Relaxed structures: Nb2ZrMoO8

A uniaxial stress strained Nb2ZrMoO8 along [010]. Positive strain is tensile. Indices refer to the conventional cell of the ordered crystal (Pmm2). On the tetragonal axes of the simpler crystal in which Mo and Zr aren't told apart, [010] is of the type <100>. The atoms and the rest of the lattice relaxed, so that the only stress is the imposed one.

Nb2ZrMoO8 (Pmm2), relaxed in PBEsol (VASP):
{"group": "Pmm2", "cell": {"a": 3.52, "b": 3.521, "c": 9.883}, "sites": [["Mo", "1a", 0, 0, 0.9984], ["Nb", "1a", 0, 0, 0.4988], ["Nb", "1d", 0.5, 0.5, 0.2442], ["O", "1b", 0, 0.5, 0.1154], ["O", "1b", 0, 0.5, 0.3607], ["O", "1b", 0, 0.5, 0.6084], ["O", "1b", 0, 0.5, 0.8711], ["O", "1c", 0.5, 0, 0.1374], ["O", "1c", 0.5, 0, 0.3862], ["O", "1c", 0.5, 0, 0.6335], ["O", "1c", 0.5, 0, 0.8915], ["Zr", "1d", 0.5, 0.5, 0.7545]]}

Nb2ZrMoO8 (Pmm2), -3% uniaxial strain along [010], relaxed in PBEsol (VASP):
{"group": "Pmm2", "cell": {"a": 3.415, "b": 3.567, "c": 9.942}, "sites": [["Mo", "1a", 0, 0, 0.9981], ["Nb", "1a", 0, 0, 0.4995], ["Nb", "1d", 0.5, 0.5, 0.2441], ["O", "1b", 0, 0.5, 0.1172], ["O", "1b", 0, 0.5, 0.3682], ["O", "1b", 0, 0.5, 0.611], ["O", "1b", 0, 0.5, 0.8763], ["O", "1c", 0.5, 0, 0.1363], ["O", "1c", 0.5, 0, 0.3798], ["O", "1c", 0.5, 0, 0.6312], ["O", "1c", 0.5, 0, 0.8847], ["Zr", "1d", 0.5, 0.5, 0.7537]]}

Nb2ZrMoO8 (Pmm2), -1.5% uniaxial strain along [010], relaxed in PBEsol (VASP):
{"group": "Pmm2", "cell": {"a": 3.468, "b": 3.543, "c": 9.902}, "sites": [["Mo", "1a", 0, 0, 0.9982], ["Nb", "1a", 0, 0, 0.4991], ["Nb", "1d", 0.5, 0.5, 0.244], ["O", "1b", 0, 0.5, 0.1168], ["O", "1b", 0, 0.5, 0.3644], ["O", "1b", 0, 0.5, 0.61], ["O", "1b", 0, 0.5, 0.874], ["O", "1c", 0.5, 0, 0.1364], ["O", "1c", 0.5, 0, 0.3829], ["O", "1c", 0.5, 0, 0.632], ["O", "1c", 0.5, 0, 0.8881], ["Zr", "1d", 0.5, 0.5, 0.754]]}

Nb2ZrMoO8 (Pmm2), +1.5% uniaxial strain along [010], spin-polarized, relaxed in PBEsol (VASP):
{"group": "Pmm2", "cell": {"a": 3.485, "b": 3.573, "c": 9.939}, "sites": [["Mo", "1a", 0, 0, 0.9986], ["Nb", "1a", 0, 0, 0.5013], ["Nb", "1d", 0.5, 0.5, 0.7523], ["O", "1b", 0, 0.5, 0.1086], ["O", "1b", 0, 0.5, 0.3666], ["O", "1b", 0, 0.5, 0.6108], ["O", "1b", 0, 0.5, 0.8631], ["O", "1c", 0.5, 0, 0.1337], ["O", "1c", 0.5, 0, 0.3935], ["O", "1c", 0.5, 0, 0.6415], ["O", "1c", 0.5, 0, 0.8837], ["Zr", "1d", 0.5, 0.5, 0.2463]]}

Nb2ZrMoO8 (Pmm2), +3% uniaxial strain along [010], spin-polarized, relaxed in PBEsol (VASP):
{"group": "Pmm2", "cell": {"a": 3.456, "b": 3.626, "c": 9.94}, "sites": [["Mo", "1a", 0, 0, 0.9988], ["Nb", "1a", 0, 0, 0.5016], ["Nb", "1d", 0.5, 0.5, 0.7518], ["O", "1b", 0, 0.5, 0.1072], ["O", "1b", 0, 0.5, 0.3667], ["O", "1b", 0, 0.5, 0.6094], ["O", "1b", 0, 0.5, 0.8636], ["O", "1c", 0.5, 0, 0.1355], ["O", "1c", 0.5, 0, 0.3934], ["O", "1c", 0.5, 0, 0.6427], ["O", "1c", 0.5, 0, 0.8834], ["Zr", "1d", 0.5, 0.5, 0.2458]]}

Nb2ZrMoO8 (Pmm2), +3% uniaxial strain along [010], other dimensions held, relaxed in PBEsol (VASP):
{"group": "Pmm2", "cell": {"a": 3.521, "b": 3.626, "c": 9.897}, "sites": [["Mo", "1a", 0, 0, 0.0013], ["Nb", "1a", 0, 0, 0.502], ["Nb", "1d", 0.5, 0.5, 0.7542], ["O", "1b", 0, 0.5, 0.1006], ["O", "1b", 0, 0.5, 0.36], ["O", "1b", 0, 0.5, 0.6058], ["O", "1b", 0, 0.5, 0.8564], ["O", "1c", 0.5, 0, 0.1371], ["O", "1c", 0.5, 0, 0.3986], ["O", "1c", 0.5, 0, 0.6479], ["O", "1c", 0.5, 0, 0.8919], ["Zr", "1d", 0.5, 0.5, 0.2443]]}
